Cs4Mn3HgF12 (R-3m)

The starting structure is that of Cs4CdNi3F12 (R-3m), with Ni replaced by Mn, and Cd replaced by Hg.

Method
VASP relaxed the atoms and the lattice in PBE+U, with PBE PAW potentials (F, Mn_pv, Cs_sv, Hg), a 520 eV cutoff, Gaussian smearing of 0.05 eV, U = 3.9 eV on Mn d and 4×4×4 k-points along the computed cell's own vectors. r2SCAN was run once at that geometry, with no U, from the same starting spins. The spins are collinear and spin–orbit coupling is left out, so no moment has an orbital part. An atom's moment is the part within a sphere round it, so the atoms' moments needn't add up to the cell's. In a test, such moments on V to Ni lay typically 0.2 to 0.4 μB from measured ordered moments. In a test, a search of spin orders like the one below ended with antiparallel spins for three in four known antiferromagnets, and with parallel ones for seven in eight ferromagnets.

Computing times, on virtual CPUs of a shared Intel Xeon server
Method | k-points | Work | Runs | Total CPU time
PBE+U (VASP) | 4×4×4 | 1 cell of 20 atoms, relaxed | 6 | 3 h
r2SCAN (VASP) | 4×4×4 | 1 cell of 20 atoms, fixed geometry | 1 | 94 min
A total includes any relaxation, mostly from another method's geometry, and further runs for band edges, spin states, other properties or references, whose cells and meshes can differ.

The PBE+U formation energy is against the pure elements, each relaxed by the same method but with no U on Mn. It includes the fitted corrections of Wang et al. (2021) that the Materials Project uses: −0.462 eV for each F and −1.668 eV for each Mn. In a test on known compounds, such values lay typically 0.05 eV per atom from measured enthalpies, and over 0.18 in one case of ten. It doesn't show whether the crystal is stable against other compounds.

Results
Property | Method and value
Net spin moment of the 20-atom cell | PBE+U gives 5.00 μB, r2SCAN gives 4.99 μB
Formation energy | PBE+U gives −2.818 eV/atom
Volume | PBE+U gives 19.35 Å³ per atom

In PBE+U the state given has antiparallel spins that don't cancel, and a gap at the computed k-points. Its spins started with sizes of 5 μB on Mn. The crystal was first relaxed from a start with parallel spins, and two other patterns of signs were then tried at that geometry. The lower lay 11 meV per atom of Mn below the first state, so it was relaxed in its turn and is the one given. The first had parallel spins, with a net moment of 15.00 μB for this cell. An order that wasn't tried may lie lower. The relaxation kept the symmetry of the atoms and their starting spins. Any distortions of under 0.02 Å were then averaged out.

Structure
The crystal is trigonal (R-3m). Its 20-atom cell in JSON:
{"lattice_angstrom": [[6.4836, 0.0, 0.0], [-3.2418, -5.615, 0.0], [0.0, 3.7433, -10.6314]], "species": ["F", "F", "F", "F", "F", "F", "F", "F", "F", "F", "F", "F", "Mn", "Mn", "Mn", "Cs", "Cs", "Cs", "Cs", "Hg"], "fractional": [[0.3999, 0.7997, 0.6321], [0.8324, 0.2322, 0.6321], [0.7851, 0.5702, 0.8743], [0.2149, 0.4298, 0.1257], [0.3041, 0.0892, 0.8743], [0.6001, 0.2003, 0.3679], [0.6959, 0.9108, 0.1257], [0.1676, 0.7678, 0.3679], [0.6001, 0.7678, 0.3679], [0.7851, 0.0892, 0.8743], [0.2149, 0.9108, 0.1257], [0.3999, 0.2322, 0.6321], [0.5909, 0.1817, 0.7726], [0.4091, 0.8183, 0.2274], [0.5, 0.0, 0.5], [0.2844, 0.5688, 0.8532], [0.1292, 0.2585, 0.3877], [0.7156, 0.4312, 0.1468], [0.8708, 0.7415, 0.6123], [0.0, 0.0, 0.0]]}

Spin moments in μB, in the same order of atoms:
PBE+U: 0.00 0.00 0.02 0.02 0.02 0.00 0.02 0.00 0.00 0.02 0.02 0.00 4.64 4.64 −4.65 0.00 0.00 0.00 0.00 0.05
r2SCAN: −0.01 −0.01 0.03 0.03 0.03 −0.01 0.03 −0.01 −0.01 0.03 0.03 −0.01 4.57 4.57 −4.59 0.00 0.00 0.00 0.00 0.08